Relaxed structures from a DFT study of B on O's site in MgAl2O4 (Fd-3m)

They can include metastable forms and reference structures, such as a clean host or a free molecule. Learned potentials proposed many of the starting structures, and made any amorphous part.

A periodic cell (Al24BMg12O47, charge +1), relaxed in HSE06:
84
Lattice="-8.0847 -4.0424 4.0424 -4.0424 4.0424 8.0847 -4.0424 8.0847 -4.0424" pbc="T T T"
Al -4.066 6.035 -2.009
Al -6.049 8.058 -2.042
O -5.975 6.138 -1.923
O -4.166 6.125 -0.104
O -5.961 7.917 -0.131
Al -2 2.006 -0.005
O -10.028 3.964 -0.026
Al -8.128 4.047 0.044
Al -6.067 6.045 -0.027
O -3.914 1.9 0.099
O -6.212 4.166 0.108
O -8.008 5.993 0.155
Mg -6.859 9.217 0.925
Mg -7.057 0.971 1.01
Mg -11.104 5.139 1.158
O -3.909 0.105 1.877
O -10.251 1.877 1.941
O -2.119 1.883 1.911
O -8.014 4.209 1.939
O -6.13 5.949 1.904
Al -4.024 2.012 1.996
Al -6.03 4.072 1.981
Al -7.955 6.101 2.021
O -8.206 -0.134 2.11
O -5.961 2.198 2.05
O -4.13 3.916 2.13
O -7.924 8.044 2.105
O -12.241 3.898 2.15
B -10.696 7.165 2.449
Mg -5.014 -1.049 2.932
Mg -9.123 3.021 3.034
Mg -5.052 7.05 3.089
O -8.289 6.172 3.842
O -8.154 -1.923 3.923
O -9.972 -0.134 3.934
O -6.131 0.245 3.871
Al -6.126 2.144 3.895
O -4.167 2.111 3.925
O -5.963 3.983 3.885
O -10.124 7.844 3.867
Al -8.06 -0.034 4
Al -4.019 4.034 4.038
Al -8.096 8.069 4.049
Al -12.163 3.979 4.089
Al -10.245 5.972 4.14
O -7.991 1.881 4.16
O -10.258 4.112 4.182
O -6.199 8.165 4.189
O -8.024 9.953 4.167
O -12.196 5.854 4.348
Mg -7.113 5.073 5.031
Mg -11.094 0.986 5.054
Mg -11.134 9.037 5.057
Al -5.502 0.3 5.537
O -6.108 1.965 5.837
O -3.921 4.14 5.945
O -8.022 8.148 5.94
O -7.909 -0.023 5.981
O -12.004 4.079 6.027
O -10.24 5.907 6.002
Al -8.035 1.991 6.068
Al -10.108 3.979 6.104
Al -14.149 8.084 6.113
Al -6.075 8.052 6.071
O -9.944 2.068 6.18
O -8.183 3.906 6.157
Al -12.158 6.023 6.177
O -5.952 6.146 6.166
O -12.247 7.969 6.238
O -14.053 6.2 6.288
Mg -9.078 -1.095 7.11
Mg -5.028 3.051 7.077
Mg -9.121 7.055 7.106
O -8.145 2.098 7.952
O -9.964 3.884 7.989
Al -10.077 1.967 8.079
Al -8.06 4.028 8.066
Al -14.183 6.066 8.147
O -12.262 6.169 8.05
O -10.194 0.056 8.214
O -11.988 1.879 8.194
O -6.157 4.145 8.183
O -10.203 1.88 9.978
Al -12.119 1.998 10.097

A periodic cell (Al24BMg12O47, net moment 3 μB), relaxed in HSE06:
84
Lattice="-8.0847 -4.0424 4.0424 -4.0424 4.0424 8.0847 -4.0424 8.0847 -4.0424" pbc="T T T"
Al -4.046 6.049 -2.01
Al -6.078 8.071 -2
O -5.95 6.16 -1.906
O -9.971 3.892 -0.148
O -4.142 6.169 -0.103
O -5.946 7.966 -0.098
Al -2.039 2.037 -0.011
Al -8.066 4.045 0.005
Al -6.036 6.056 -0.005
O -3.922 1.902 0.121
O -6.141 4.152 0.113
O -7.917 5.948 0.098
Mg -11.391 4.786 0.734
Mg -7.06 1.021 1.024
Mg -7.059 9.099 1.001
O -3.929 0.099 1.927
O -10.221 1.919 1.903
O -2.122 1.905 1.914
O -7.912 4.141 1.905
O -6.128 5.955 1.916
Al -4.025 2.017 2.035
Al -6.027 4.038 2.013
B -10.142 6.023 1.982
Al -7.988 6.07 2.022
O -8.205 -0.098 2.114
O -5.927 2.14 2.124
O -4.127 3.93 2.137
O -8.19 7.996 2.133
O -12.273 3.892 2.155
Mg -9.122 3.093 3.002
Mg -5.066 -1.027 3.08
Mg -5.038 7.077 3.054
O -8.242 -1.886 3.882
O -10.011 -0.098 3.919
O -4.148 2.138 3.94
O -5.934 3.943 3.931
O -8.187 6.188 3.938
O -9.991 7.996 3.936
Al -8.096 0.026 4.029
Al -6.077 2.048 4.016
Al -4.024 4.037 4.045
Al -8.087 8.096 4.037
O -6.192 0.167 4.12
O -7.995 1.952 4.13
Al -12.119 4.046 4.06
Al -10.104 6.07 4.136
O -6.181 8.201 4.147
O -7.975 10.023 4.149
O -10.218 4.141 4.212
O -12.027 5.95 4.207
Mg -7.077 5.045 5.047
Mg -11.1 1.021 5.064
Mg -11.123 9.1 5.066
O -8.005 0.168 5.933
O -6.195 1.945 5.93
O -7.977 8.201 5.944
Al -8.109 2.048 6.047
O -12.012 4.151 5.984
O -3.923 4.154 5.976
O -10.208 5.956 5.997
Al -14.125 8.07 6.047
Al -6.074 0.087 6.052
Al -10.112 4.039 6.097
Al -12.13 6.055 6.089
Al -6.067 8.094 6.057
O -10.001 2.141 6.198
O -8.194 3.944 6.191
O -14.031 6.159 6.174
O -5.971 6.184 6.153
O -12.222 7.965 6.178
Mg -5.08 3.013 7.045
Mg -9.044 -1.027 7.058
Mg -9.071 7.078 7.088
O -8.184 2.138 7.976
O -9.988 3.93 7.997
O -12.227 6.168 7.983
Al -10.09 2.017 8.099
Al -8.08 4.038 8.1
Al -14.135 6.049 8.078
O -10.197 0.1 8.196
O -12.004 1.902 8.202
O -6.149 4.154 8.202
O -10.211 1.904 10.003
Al -12.136 2.036 10.085

A periodic cell (Al24BMg12O47, charge -1, net moment 2 μB), relaxed in HSE06:
84
Lattice="-8.0847 -4.0424 4.0424 -4.0424 4.0424 8.0847 -4.0424 8.0847 -4.0424" pbc="T T T"
Al -4.047 6.063 -2.017
Al -6.072 8.068 -2.004
O -5.953 6.165 -1.911
O -9.983 3.9 -0.146
O -4.15 6.175 -0.101
O -5.947 7.966 -0.1
Al -2.041 2.036 -0.021
Al -8.061 4.045 0.006
Al -6.047 6.056 0
O -3.922 1.897 0.119
O -6.12 4.15 0.092
O -7.912 5.929 0.095
Mg -11.329 4.909 0.796
Mg -7.065 1.035 1.032
Mg -7.065 9.088 1.011
O -3.929 0.093 1.937
O -10.223 1.934 1.901
O -2.119 1.902 1.907
O -7.862 4.089 1.893
O -6.133 5.942 1.919
Al -4.019 2.012 2.036
Al -6.008 4.035 1.996
B -10.097 6.05 2.029
O -8.221 -0.092 2.097
O -5.905 2.147 2.108
O -12.271 3.899 2.142
O -4.11 3.932 2.133
Al -8.032 6.022 2.083
O -8.179 7.987 2.14
Mg -9.145 3.148 2.979
Mg -5.084 -1.04 3.121
Mg -5.06 7.069 3.064
O -8.269 -1.88 3.854
O -10.027 -0.091 3.903
O -4.139 2.134 3.936
O -5.918 3.938 3.927
O -9.982 7.986 3.946
Al -8.113 0.045 4.012
Al -6.088 2.056 4.007
Al -4.013 4.029 4.041
O -8.096 6.21 4.029
Al -8.092 8.094 4.031
O -6.225 0.216 4.052
O -8.013 1.992 4.112
Al -12.118 4.047 4.065
Al -10.041 6.021 4.094
O -6.172 8.223 4.149
O -7.977 10.02 4.148
O -12.03 5.93 4.213
O -10.231 4.088 4.263
Mg -11.093 1.036 5.059
Mg -7.05 5.012 5.075
Mg -11.113 9.087 5.059
O -8.072 0.216 5.899
O -6.204 1.927 5.921
Al -6.124 0.012 5.999
Al -8.118 2.056 6.038
O -12.032 4.15 6.006
O -3.93 4.147 5.963
O -10.205 5.942 5.991
Al -6.077 8.104 6.047
O -7.974 8.222 5.952
Al -10.129 4.035 6.117
Al -12.125 6.055 6.078
O -5.976 6.187 6.148
Al -14.129 8.067 6.053
O -10.017 2.147 6.22
O -8.198 3.938 6.206
O -14.035 6.164 6.171
O -12.224 7.966 6.176
Mg -9.004 -1.04 7.04
Mg -5.078 2.999 7.047
Mg -9.061 7.07 7.065
O -8.188 2.134 7.986
O -9.992 3.932 8.014
O -12.226 6.174 7.975
Al -10.088 2.012 8.106
Al -8.085 4.029 8.111
Al -14.141 6.063 8.077
O -10.187 0.093 8.196
O -12.005 1.897 8.202
O -6.163 4.147 8.195
O -10.217 1.901 10.006
Al -12.145 2.035 10.083

A periodic cell (Al24BMg12O47, charge -2, net moment 1 μB), relaxed in HSE06:
84
Lattice="-8.0847 -4.0424 4.0424 -4.0424 4.0424 8.0847 -4.0424 8.0847 -4.0424" pbc="T T T"
Al -4.028 6.071 -2.027
Al -6.064 8.065 -2.003
O -5.919 6.174 -1.923
O -9.973 3.873 -0.172
O -4.134 6.172 -0.107
O -5.942 7.954 -0.104
Al -2.033 2.023 -0.015
Al -8.045 4.031 -0.015
O -7.838 5.895 0.005
Al -6.016 6.038 -0.018
O -3.919 1.894 0.124
O -6.082 4.126 0.073
Mg -11.232 4.935 0.821
Mg -7.065 1.036 1.049
Mg -7.059 9.082 1.002
O -10.205 1.937 1.904
O -2.116 1.899 1.911
O -7.827 4.054 1.853
O -6.143 5.932 1.894
O -3.937 0.081 1.958
Al -4.016 2.001 2.044
Al -5.995 4.035 1.977
Al -8.097 6 1.993
O -8.222 -0.101 2.102
O -5.892 2.15 2.106
O -12.26 3.908 2.131
O -4.098 3.933 2.134
B -10.09 6.085 2.051
O -8.168 8.013 2.145
Mg -9.168 3.225 2.955
Mg -5.085 7.047 3.062
Mg -5.127 -1.076 3.217
O -8.264 -1.897 3.867
O -10.023 -0.1 3.905
O -4.139 2.137 3.939
O -5.916 3.949 3.92
Al -8.115 0.059 4.015
O -6.255 0.255 4.035
Al -6.102 2.072 4.01
Al -4.009 4.026 4.04
Al -10.111 6.071 4.045
O -8.109 6.221 4.016
O -9.958 8.082 4.019
Al -8.094 8.09 4.028
O -8.034 2.03 4.101
Al -12.119 4.046 4.067
O -6.162 8.216 4.159
O -7.953 10.024 4.152
O -10.261 4.071 4.285
O -12.106 5.91 4.264
Mg -11.079 1.038 5.059
Mg -7.069 5.023 5.058
Mg -11.131 9.122 5.097
O -8.107 0.252 5.888
O -6.218 1.938 5.922
Al -6.141 -0.01 6.044
Al -8.126 2.078 6.029
O -12.045 4.129 6.028
O -3.933 4.136 5.958
O -10.225 5.942 5.978
Al -14.129 8.051 6.047
Al -6.072 8.102 6.05
O -7.949 8.224 5.963
Al -10.143 4.043 6.117
Al -12.14 6.033 6.09
O -10.026 2.155 6.233
O -8.207 3.954 6.214
O -14.048 6.148 6.178
O -5.975 6.174 6.153
O -12.227 7.946 6.166
Mg -8.958 -1.055 7.025
Mg -9.048 7.051 7.032
Mg -5.074 2.988 7.06
O -8.198 2.142 7.992
O -9.996 3.937 8.025
O -12.22 6.159 7.973
Al -10.091 2.012 8.114
Al -8.092 4.028 8.128
Al -14.139 6.055 8.076
O -10.181 0.087 8.191
O -12.008 1.895 8.209
O -6.173 4.138 8.198
O -10.22 1.895 10.014
Al -12.145 2.022 10.094

A periodic cell (Al24BMg12O47, charge -3), relaxed in HSE06:
84
Lattice="-8.0847 -4.0424 4.0424 -4.0424 4.0424 8.0847 -4.0424 8.0847 -4.0424" pbc="T T T"
Al -4.041 6.058 -2.003
Al -6.08 8.043 -1.995
O -5.943 6.148 -1.899
O -9.956 3.864 -0.183
O -4.134 6.155 -0.078
O -5.946 7.937 -0.091
Al -2.033 2.012 -0.017
Al -8.049 4.038 -0.002
O -7.856 5.904 0.024
Al -6.03 6.038 0.007
O -3.916 1.898 0.13
O -6.091 4.131 0.086
Mg -11.225 4.873 0.832
Mg -7.007 9.134 0.975
Mg -7.054 1.036 1.069
O -10.205 1.94 1.922
O -2.09 1.879 1.901
O -7.844 4.081 1.86
O -6.159 5.943 1.904
Al -10.109 0.021 2.024
O -3.939 0.086 1.969
Al -6.008 4.06 1.991
B -10.201 6.122 2.042
Al -8.2 6.058 1.994
Al -10.067 8.093 2.018
O -8.219 -0.099 2.114
Al -3.995 2.019 2.052
O -5.886 2.173 2.103
O -12.301 3.867 2.149
O -4.099 3.943 2.136
O -8.089 8.108 2.172
Mg -9.192 3.262 2.944
Mg -5.102 7.046 3.073
Mg -5.15 -1.082 3.242
O -8.278 -1.915 3.861
O -10.021 -0.103 3.901
O -4.136 2.148 3.935
O -5.906 3.963 3.924
Al -8.099 0.075 4.016
O -6.245 0.283 4.011
Al -6.1 2.092 4.005
Al -3.978 4.033 4.042
Al -10.087 6.053 4.021
O -8.102 6.236 4.03
O -9.915 8.136 4.038
Al -8.073 8.108 4.044
O -8.027 2.068 4.086
Al -12.118 4.025 4.094
O -6.149 8.224 4.187
O -7.938 10.046 4.183
O -10.259 4.061 4.313
O -12.128 5.871 4.311
Mg -11.045 1.024 5.086
Mg -7.069 5.022 5.058
Mg -11.145 9.111 5.088
O -8.137 0.294 5.849
O -6.208 1.949 5.918
Al -8.125 2.081 6.028
O -3.94 4.135 5.974
O -10.218 5.944 5.984
Al -14.117 8.048 6.031
O -7.942 8.226 5.982
Al -10.144 4.046 6.14
O -12.041 4.121 6.061
Al -12.134 6.035 6.106
O -10.026 2.173 6.247
O -8.204 3.96 6.222
O -14.032 6.149 6.203
O -5.983 6.176 6.152
O -12.211 7.946 6.182
Mg -8.455 -1.392 6.675
Mg -9.054 7.058 7.044
Mg -5.066 2.977 7.071
O -8.195 2.15 7.996
O -9.989 3.943 8.041
O -12.206 6.159 7.994
Al -10.085 1.986 8.12
Al -8.094 4.026 8.137
Al -14.129 6.06 8.091
O -10.199 0.114 8.223
O -12.019 1.909 8.222
O -6.183 4.119 8.197
O -10.223 1.906 10.029
Al -12.144 2.016 10.102

A periodic cell (Al24BMg12O47, charge +5), relaxed in DD-RSH-CAM:
84
Lattice="-8.0847 -4.0424 4.0424 -4.0424 4.0424 8.0847 -4.0424 8.0847 -4.0424" pbc="T T T"
Al -6.011 8.113 -1.952
Al -4.076 6.034 -1.947
O -5.984 6.173 -1.855
O -4.145 6.171 -0.076
O -5.97 7.964 -0.064
O -9.976 3.885 -0.026
Al -5.99 6.04 0.049
Al -2.176 2.037 0.06
Al -8.048 4.008 0.106
O -3.959 1.881 0.154
O -6.127 4.149 0.207
O -7.886 5.895 0.267
Mg -11.755 4.32 0.486
Mg -7.044 0.997 1.087
Mg -7.053 9.084 1.083
O -3.831 0.158 1.875
O -2.106 1.955 1.938
O -10.253 1.862 1.952
O -7.912 4.18 2.008
O -6.035 5.958 1.985
Al -4.004 2.038 2.09
Al -5.985 4.058 2.053
Al -7.809 6.041 2.095
O -8.302 7.881 2.12
O -8.227 -0.136 2.223
O -5.912 2.134 2.225
O -12.241 3.907 2.23
O -4.099 3.921 2.224
O -6.175 -1.997 2.445
Mg -9.146 3.081 3.015
Mg -4.555 -1.01 3.082
Mg -4.981 7.12 3.095
B -6.697 -1.49 3.593
O -8.303 6.16 3.881
O -10.066 7.883 3.853
O -7.952 -1.88 3.961
O -10.057 -0.149 3.975
O -4.159 2.145 4.019
Al -6.058 2.258 4.033
O -5.889 4.037 4.005
Al -8.309 0.167 4.089
O -7.925 1.925 4.133
Al -12.115 4.052 4.095
Al -3.971 4.054 4.094
Al -8.115 8.092 4.056
O -6.128 -0.442 4.243
O -10.199 4.203 4.207
O -11.972 5.969 4.221
O -6.232 8.167 4.175
O -8.005 10.072 4.172
Al -10.122 6.052 4.319
Mg -11.162 1.019 5.097
Mg -7.138 5.095 5.07
Mg -11.111 9.052 5.101
O -6.175 1.884 5.844
O -7.957 0.131 5.92
O -8.035 8.181 5.932
O -11.978 4.161 5.995
Al -6.09 0.131 6.101
Al -8.091 2.063 6.07
Al -10.107 4.044 6.113
O -3.884 4.221 6.09
O -10.206 5.949 6.09
Al -6.139 8.088 6.075
O -9.96 2.126 6.152
O -8.168 3.925 6.224
Al -12.129 6.046 6.166
O -14.021 6.151 6.244
O -5.986 6.177 6.246
Al -14.091 8.005 6.176
O -12.229 7.98 6.279
Mg -5.142 2.982 6.974
Mg -9.062 -0.999 7.141
Mg -9.096 7.096 7.16
Al -10.062 2.019 7.965
O -8.161 2.134 7.993
O -9.983 3.87 8.029
Al -8.112 4.043 8.115
Al -14.113 6.022 8.148
O -12.231 6.146 8.058
O -5.949 4.236 8.235
O -11.919 1.935 8.271
O -10.155 0.203 8.353
Al -12.291 2.026 10.022

A periodic cell (Al24BMg12O47, charge +4, net moment 1 μB), relaxed in DD-RSH-CAM:
84
Lattice="-8.0847 -4.0424 4.0424 -4.0424 4.0424 8.0847 -4.0424 8.0847 -4.0424" pbc="T T T"
Al -2.086 4.057 -2.003
Al -6.017 8.105 -1.951
Al -4.075 6.036 -1.936
O -5.99 6.177 -1.843
O -4.161 6.168 -0.059
O -5.986 7.963 -0.06
O -9.962 3.877 -0.041
O -3.966 1.887 0.143
Al -2.18 2.036 0.052
Al -8.048 4.008 0.1
Al -6.012 6.04 0.071
O -6.131 4.142 0.202
O -7.9 5.892 0.249
Mg -11.67 4.394 0.574
Mg -7.045 1 1.083
Mg -7.053 9.086 1.093
O -3.834 0.164 1.866
O -2.111 1.954 1.929
O -10.24 1.875 1.967
O -7.914 4.157 2
O -6.1 5.954 1.992
Al -4.013 2.045 2.082
Al -6.012 4.064 2.062
Al -7.933 6.039 2.1
O -8.257 7.922 2.148
Al -10.129 8.076 2.093
O -8.233 -0.133 2.208
O -5.911 2.13 2.228
O -4.11 3.928 2.221
O -12.258 3.899 2.251
Mg -9.143 3.087 3.025
Mg -4.558 -0.994 3.079
Mg -5.016 7.11 3.083
B -6.695 -1.451 3.555
O -7.939 -1.864 3.939
O -8.252 6.178 3.937
O -10.023 7.952 3.933
O -10.041 -0.15 3.977
O -4.144 2.141 4.008
O -5.888 4.011 4.016
O -6.168 -0.341 4.137
Al -8.286 0.172 4.09
O -7.92 1.931 4.14
Al -6.045 2.217 4.055
Al -12.124 4.049 4.109
Al -3.976 4.047 4.093
Al -8.109 8.089 4.074
O -10.212 4.177 4.211
O -12.003 5.959 4.231
Al -10.125 6.053 4.19
O -6.214 8.181 4.192
O -7.978 10.086 4.202
Mg -11.156 1.018 5.095
Mg -7.125 5.083 5.079
Mg -11.111 9.063 5.114
O -7.975 0.131 5.922
O -6.159 1.822 5.864
O -11.987 4.151 6.003
O -10.206 5.945 6.027
O -8.012 8.197 5.963
Al -8.067 2.04 6.078
O -9.954 2.125 6.15
Al -10.105 4.053 6.09
O -3.885 4.215 6.073
Al -12.114 6.046 6.144
O -8.157 3.912 6.226
O -14.017 6.151 6.243
Al -14.091 7.999 6.168
O -5.981 6.174 6.251
O -12.232 7.98 6.272
Mg -5.121 2.956 6.998
Mg -9.056 -1.008 7.13
Mg -9.115 7.088 7.126
Al -10.065 2.025 7.954
O -8.168 2.136 8.005
O -9.984 3.879 8.019
O -12.22 6.146 8.045
Al -8.112 4.042 8.107
O -5.96 4.234 8.236
Al -14.109 6.024 8.151
O -10.158 0.204 8.342
O -11.927 1.935 8.263
Al -12.293 2.02 10.016
O -10.21 2.044 10.513

A periodic cell (Al24BMg12O47, charge +3), relaxed in DD-RSH-CAM:
84
Lattice="-8.0847 -4.0424 4.0424 -4.0424 4.0424 8.0847 -4.0424 8.0847 -4.0424" pbc="T T T"
Al -4.08 6.047 -2.044
O -5.976 6.16 -1.888
O -10.012 3.918 -0.158
Al -8.139 4.054 -0.071
O -4.151 6.186 -0.127
O -5.968 7.964 -0.096
Al -2.033 2.052 0.005
Al -6.061 6.06 -0.023
O -3.932 1.934 0.142
O -6.261 4.14 0.214
O -7.987 5.948 0.163
Mg -11.228 4.985 0.901
Mg -7.066 1.036 1.038
Mg -7.087 9.142 0.978
O -10.281 1.852 1.847
O -3.928 0.131 1.929
O -2.122 1.918 1.921
O -6.168 5.934 1.928
Al -2.046 0.012 2.014
Al -4.006 2.027 2.038
Al -5.888 4.057 2.041
Al -7.937 6.234 1.984
O -8.206 -0.073 2.143
O -12.287 3.918 2.117
O -4.095 3.949 2.141
O -8.401 4.231 2.055
O -8.269 7.995 2.095
O -5.967 2.194 2.15
B -9.528 4.826 2.605
Mg -5.06 -0.99 3.043
Mg -9.09 2.639 3.036
Mg -4.996 7.096 3.024
O -10.077 4.227 3.729
O -8.207 -1.879 3.921
O -9.986 -0.074 3.924
O -4.165 2.175 3.928
O -5.95 3.981 3.897
O -8.251 6.222 3.879
O -10.034 7.996 3.86
Al -6.047 2.078 4.034
Al -12.199 4.054 3.99
Al -8.087 8.132 4.043
Al -8.068 -0.016 4.062
Al -4.014 4.074 4.062
O -11.966 5.948 4.143
O -6.206 8.18 4.104
O -8.003 9.996 4.126
O -6.156 0.123 4.203
O -7.918 1.881 4.213
Al -10.145 6.236 4.194
Mg -7.085 5.081 5.044
Mg -11.151 9.142 5.043
Mg -11.092 1.036 5.062
O -11.915 4.14 5.869
O -3.921 4.185 5.946
O -8.024 8.181 5.923
O -7.927 0.123 5.974
O -6.178 2.022 5.952
O -10.203 5.933 5.962
Al -6.086 8.052 6.043
Al -6.077 0.24 6.053
Al -8.096 2.079 6.083
Al -12.154 6.059 6.069
O -9.98 2.193 6.162
O -8.232 3.981 6.179
Al -10.087 4.057 6.241
O -14.018 6.159 6.153
O -5.956 6.194 6.173
O -12.225 7.964 6.161
Mg -9.087 -0.991 7.07
Mg -5.052 3.103 7.078
Mg -9.105 7.096 7.134
O -8.201 2.175 7.965
O -9.989 3.95 8.035
Al -14.173 6.047 8.049
O -12.256 6.187 7.979
Al -10.091 2.028 8.122
Al -8.068 4.074 8.115
O -10.2 0.131 8.201
O -11.987 1.934 8.197
O -6.184 4.185 8.209
O -10.208 1.917 10.006
Al -10.116 0.012 10.082
Al -12.124 2.052 10.096

A periodic cell (Al24BMg12O47, charge +2, net moment 1 μB), relaxed in DD-RSH-CAM:
84
Lattice="-8.0847 -4.0424 4.0424 -4.0424 4.0424 8.0847 -4.0424 8.0847 -4.0424" pbc="T T T"
Al -4.078 6.052 -2.024
O -5.993 6.145 -1.881
O -10.015 3.895 -0.21
O -4.156 6.191 -0.115
O -5.966 7.968 -0.094
Al -2.03 2.048 0.007
Al -8.149 4.068 -0.037
Al -6.078 6.073 -0.005
O -3.936 1.931 0.136
O -6.256 4.147 0.212
O -7.982 5.961 0.163
Mg -11.262 4.898 0.868
Mg -7.07 1.037 1.032
Mg -7.09 9.121 0.983
O -3.941 0.129 1.926
O -10.259 1.869 1.871
O -2.134 1.912 1.917
O -6.173 5.941 1.938
Al -2.061 -0.005 2.023
Al -4.018 2.029 2.034
Al -5.922 4.069 2.044
O -8.357 4.279 2.019
O -8.191 -0.084 2.15
O -5.972 2.193 2.15
O -12.339 3.895 2.114
O -4.111 3.948 2.14
Al -7.977 6.185 2.057
O -8.256 7.988 2.114
B -9.692 4.872 2.437
Mg -9.094 2.762 3.035
Mg -5.004 7.105 3.022
Mg -5.061 -1.006 3.054
O -10.111 4.279 3.772
O -8.205 -1.891 3.924
O -9.98 -0.084 3.938
O -4.17 2.166 3.927
O -5.951 3.97 3.905
O -10.015 7.988 3.874
Al -6.056 2.066 4.035
Al -12.166 4.069 3.98
O -8.153 6.278 3.977
Al -8.066 -0.016 4.064
Al -4.02 4.068 4.055
O -11.966 5.961 4.148
Al -8.065 8.126 4.065
O -6.176 8.207 4.127
O -7.992 9.998 4.138
O -6.155 0.125 4.201
O -7.938 1.891 4.192
Al -10.072 6.185 4.153
Mg -11.146 9.121 5.039
Mg -11.097 1.038 5.059
Mg -7.066 5.081 5.064
O -11.918 4.147 5.874
O -3.926 4.178 5.938
O -7.928 0.125 5.974
O -6.177 1.998 5.952
O -10.192 5.942 5.956
O -8.002 8.207 5.954
Al -6.065 0.202 6.065
Al -8.094 2.066 6.073
O -14.01 6.145 6.137
Al -12.135 6.073 6.052
Al -6.07 8.073 6.06
O -9.98 2.194 6.158
O -8.225 3.969 6.179
Al -10.086 4.07 6.207
O -5.946 6.199 6.183
O -12.223 7.969 6.163
Mg -9.076 -1.006 7.068
Mg -5.052 3.086 7.077
Mg -9.108 7.105 7.126
O -8.203 2.166 7.959
O -9.989 3.948 8.017
O -12.245 6.191 7.974
Al -10.096 2.029 8.111
Al -8.074 4.069 8.11
Al -14.153 6.052 8.051
O -10.204 0.128 8.188
O -11.993 1.931 8.194
O -6.191 4.178 8.203
O -10.212 1.912 9.996
Al -10.106 -0.005 10.068
Al -12.122 2.048 10.1

A periodic cell (Al24BMg12O47, charge +1), relaxed in DD-RSH-CAM:
84
Lattice="-8.0847 -4.0424 4.0424 -4.0424 4.0424 8.0847 -4.0424 8.0847 -4.0424" pbc="T T T"
Al -4.067 6.033 -2.012
Al -6.052 8.058 -2.042
O -5.972 6.14 -1.917
O -4.166 6.13 -0.11
O -5.953 7.915 -0.131
Al -2.006 2.007 -0.006
O -10.022 3.957 -0.035
Al -8.124 4.044 0.042
Al -6.059 6.044 -0.028
O -3.914 1.9 0.103
O -6.208 4.169 0.113
O -7.995 5.987 0.163
Mg -6.866 9.203 0.933
Mg -7.057 0.976 1.011
Mg -11.143 5.117 1.129
O -3.906 0.104 1.877
O -10.255 1.878 1.928
O -2.12 1.879 1.908
O -8.001 4.21 1.93
O -6.122 5.939 1.903
Al -4.018 2.011 1.996
Al -6.02 4.065 1.979
Al -7.926 6.094 2.023
O -8.205 -0.135 2.114
O -5.952 2.197 2.06
O -4.126 3.912 2.132
O -7.945 8.039 2.1
O -12.252 3.887 2.154
B -10.71 7.189 2.456
Mg -5.013 -1.048 2.937
Mg -9.127 3.027 3.031
Mg -5.044 7.047 3.089
O -8.28 6.173 3.836
O -8.167 -1.908 3.912
O -9.973 -0.136 3.925
O -6.126 0.251 3.882
Al -6.121 2.138 3.895
O -4.161 2.119 3.917
O -5.957 3.969 3.879
O -10.139 7.825 3.885
Al -8.065 -0.025 4
Al -4.015 4.034 4.039
Al -8.088 8.064 4.047
Al -12.162 3.981 4.091
O -7.99 1.886 4.164
O -10.262 4.12 4.19
Al -10.248 5.972 4.152
O -6.198 8.166 4.189
O -8.019 9.945 4.165
O -12.192 5.848 4.357
Mg -7.103 5.062 5.034
Mg -11.09 0.989 5.055
Mg -11.143 9.043 5.061
Al -5.512 0.308 5.537
O -6.108 1.964 5.833
O -3.918 4.147 5.946
O -8.015 8.151 5.932
O -7.929 -0.014 5.988
O -12.004 4.079 6.029
O -10.244 5.904 6
Al -8.041 2 6.068
Al -10.116 3.981 6.108
Al -14.149 8.083 6.109
Al -6.07 8.055 6.066
O -9.946 2.08 6.188
O -8.192 3.908 6.165
Al -12.162 6.021 6.175
O -5.949 6.154 6.168
O -12.254 7.966 6.242
O -14.051 6.2 6.281
Mg -9.083 -1.1 7.117
Mg -5.026 3.054 7.076
Mg -9.118 7.057 7.102
O -8.15 2.106 7.948
O -9.96 3.884 7.986
O -12.263 6.169 8.041
Al -10.076 1.971 8.084
Al -8.06 4.031 8.071
Al -14.179 6.063 8.137
O -10.197 0.065 8.218
O -11.984 1.874 8.199
O -6.159 4.148 8.185
O -10.202 1.878 9.979
Al -12.118 2 10.095

A periodic cell (Al24BMg12O47, net moment 3 μB), relaxed in DD-RSH-CAM:
84
Lattice="-8.0847 -4.0424 4.0424 -4.0424 4.0424 8.0847 -4.0424 8.0847 -4.0424" pbc="T T T"
Al -4.048 6.05 -2.011
Al -6.078 8.07 -2.002
O -5.949 6.162 -1.904
O -9.976 3.885 -0.157
O -4.144 6.172 -0.107
O -5.942 7.962 -0.103
Al -2.039 2.036 -0.012
Al -8.069 4.046 0.007
Al -6.033 6.054 -0.009
O -3.918 1.9 0.122
O -6.144 4.153 0.114
O -7.907 5.946 0.1
Mg -11.395 4.782 0.729
Mg -7.062 1.02 1.024
Mg -7.058 9.1 1
O -3.924 0.104 1.922
O -10.226 1.916 1.899
O -2.124 1.902 1.91
O -7.903 4.142 1.903
O -6.133 5.953 1.913
Al -10.108 0.011 2.017
Al -4.023 2.017 2.033
Al -6.025 4.036 2.01
B -10.146 6.022 1.978
Al -7.98 6.067 2.02
O -8.207 -0.102 2.12
O -5.922 2.143 2.126
O -12.281 3.885 2.148
O -4.131 3.926 2.139
O -8.188 7.994 2.14
Mg -9.12 3.093 3.004
Mg -5.065 -1.026 3.082
Mg -5.036 7.079 3.053
O -8.249 -1.89 3.875
O -10.005 -0.102 3.917
O -4.15 2.142 3.935
O -5.931 3.94 3.924
O -8.186 6.194 3.938
O -9.984 7.994 3.937
Al -8.092 0.024 4.032
Al -6.077 2.05 4.014
Al -4.025 4.038 4.043
Al -8.085 8.097 4.04
O -6.192 0.178 4.125
O -7.99 1.949 4.134
Al -12.118 4.045 4.055
Al -10.104 6.068 4.145
O -10.221 4.143 4.222
O -12.024 5.946 4.218
O -6.182 8.205 4.152
O -7.972 10.02 4.152
Mg -7.074 5.045 5.05
Mg -11.101 1.02 5.063
Mg -11.125 9.1 5.067
O -8 0.178 5.933
O -6.195 1.941 5.929
O -7.972 8.205 5.943
Al -8.11 2.05 6.047
O -12.01 4.153 5.98
O -3.922 4.156 5.971
O -10.211 5.953 5.992
Al -14.127 8.07 6.046
Al -6.072 0.098 6.053
Al -10.115 4.035 6.099
Al -12.133 6.054 6.091
O -9.999 2.143 6.203
O -8.2 3.94 6.193
O -14.028 6.162 6.175
O -5.969 6.189 6.155
O -12.227 7.962 6.183
Mg -5.08 3.015 7.045
Mg -9.043 -1.026 7.059
Mg -9.071 7.078 7.089
O -8.19 2.142 7.974
O -9.985 3.926 7.994
O -12.232 6.172 7.98
Al -10.092 2.017 8.101
Al -8.081 4.038 8.1
Al -14.136 6.05 8.076
O -10.202 0.104 8.201
O -12.003 1.9 8.206
O -6.154 4.156 8.202
O -10.214 1.902 10
Al -12.137 2.036 10.086
